Relaxed structures: Ga4Al4N5P3

In Ga4Al4N5P3, every Ga atom was replaced by B or In. Each began in the structure of Ga4Al4N5P3, and the atoms and the lattice relaxed within its symmetry.

In4Al4N5P3 (Pm), held on the lattice of Ga4Al4N5P3, relaxed in PBE (VASP):
{"group": "Pm", "cell": {"a": 4.784, "b": 3.439, "c": 13.972, "beta": 90.32}, "sites": [["Al", "1a", 0.0334, 0, 0.7344], ["Al", "1a", 0.9322, 0, 0.0159], ["Al", "1a", 0.9326, 0, 0.255], ["Al", "1b", 0.4374, 0.5, 0.8466], ["In", "1a", 0.0379, 0, 0.5014], ["In", "1b", 0.5163, 0.5, 0.1219], ["In", "1b", 0.5346, 0.5, 0.3903], ["In", "1b", 0.5436, 0.5, 0.6343], ["N", "1a", 0.7743, 0, 0.1344], ["N", "1a", 0.7839, 0, 0.3769], ["N", "1a", 0.7982, 0, 0.6296], ["N", "1b", 0.2155, 0.5, 0.7389], ["N", "1b", 0.2877, 0.5, 0.5123], ["P", "1a", 0.7361, 0, 0.8638], ["P", "1b", 0.214, 0.5, 0.9866], ["P", "1b", 0.2223, 0.5, 0.2577]]}
